ZrTi2Cr2N5 (R3m)

ZrTi2Cr2N5 was modelled from HfTi2Cr2N5 (R3m; itself made from TiN by substitution) by replacing Hf by Zr.

How was it computed?
PBEsol: plane-wave DFT, gave the structure
SevenNet-l3i5: machine-learned potential, relaxed for itself

Computing times, on virtual CPUs of a shared Intel Xeon (Granite Rapids) server
Method | k-points | One run
PBEsol | 12×12×12 | 1.7 min on 8 CPUs
SevenNet-l3i5 | n/a | under 1 s on 1 CPU
One run is the wall time to compute the 10-atom cell from scratch, at fixed geometry with those k-points, plus any analysis of its bands, orbitals and charges, which differs between methods.

The density of states is a broadened average over interpolated bands, and can be 20% or more from the value at the Fermi level itself. Bulk ZrTi2Cr2N5 was computed with parallel spins. At its relaxed geometry under PBEsol, the lower of two antiparallel starts ends within 15 meV per magnetic atom, so the true order is left open.

Where are the atoms?
The crystal is trigonal, R3m (No. 160, hexagonal axes), with a = 3.019 Å, c = 35.974 Å. Its sites are N 3a (0, 0, 0.6977), 3a (0, 0, 0.0924), 3a (0, 0, 0.5033), 3a (0, 0, 0.9032), 3a (0, 0, 0.3027); Ti 3a (0, 0, 0.2028), 3a (0, 0, 0.6035); Cr 3a (0, 0, 0.9987), 3a (0, 0, 0.3978); Zr 3a (0, 0, 0.7978).

What is known of its stability?
At 0 K, SevenNet-l3i5 finds no imaginary vibration in a supercell of 40 atoms.

What does the calculation predict?
Property | PBEsol | SevenNet-l3i5
Formation energy (eV/atom) | −1.313 | −1.186
Spin moment per atom (μB) | 0.46 | n/a
Volume per atom (Å³) | 9.47 | 9.77
Bulk modulus (GPa) | n/a | 261
Density of states at E_F (states/eV per atom) | 0.42 | n/a

It has no band gap in PBEsol, and the states at the Fermi level are mainly Cr d and Ti d.